In4Al3GaS3Se5 (Pm)

This crystal was derived from In4Ga4S3Se5 (Pm; itself made from InSe by substitution) by replacing 75% of the Ga by Al in an ordered pattern.

The geometry is from PBE+D3(BJ) (VASP, 450 eV cutoff) under symmetry constraints. Single-point runs followed with the hybrid HSE06@PBE (GPAW). Values from the machine-learned potential PET-OMAD-S+D3(BJ) follow a separate relaxation.

Computing times, on virtual CPUs of a shared server
Method | k-points | One run
PBE+D3(BJ) (VASP) | 4×7×2 | not given
HSE06@PBE (GPAW) | 2×4×1 | 1.7 min on 4 CPUs
PET-OMAD-S+D3(BJ) | n/a | 1.3 s on 1 CPU
One run is the wall time to compute the 16-atom cell from scratch, at fixed geometry with those k-points, plus any analysis of its bands, orbitals and charges, which differs between methods.

The formation energy's elemental references include the S8 molecule.

The crystal is monoclinic (Pm). Its primitive cell in extended XYZ format, in Å:
16
Lattice="-6.6175 0 -0.0146 0 -3.813 0 0.0353 0 16.3582" pbc="T T T"
S -1.031 -1.906 1.484
S -4.54 0 6.51
S -4.523 0 1.595
Al -0.973 -1.906 10.888
Al -5.579 -1.906 2.466
Al -4.336 0 13.843
Ga -1.022 -1.906 13.421
Se -1.058 -1.906 6.793
Se -2.072 0 14.712
Se -2.1 0 9.877
Se -5.502 -1.906 14.828
Se -5.489 -1.906 9.705
In -2.178 0 2.74
In -2.273 0 5.515
In -4.43 0 11.208
In -5.553 -1.906 5.161

At 0 K, PET-OMAD-S+D3(BJ) finds no imaginary vibration in a supercell of 64 atoms. Its PBE+D3(BJ) energy of mixing from In4Ga4S3Se5 and In4Al4S3Se5 in the Pm structure is −13 meV/atom.

Property | PBE+D3(BJ) | HSE06@PBE | PET-OMAD-S+D3(BJ)
Band gap (eV) | 1.09 | 1.73 | n/a
Formation energy (eV/atom) | −0.610 | n/a | −0.577
Volume per atom (Å³) | 25.80 | n/a | 24.28
Bulk modulus (GPa) | n/a | n/a | 36

In PBE+D3(BJ) the gap is direct; the valence edge is mainly Se p and S p.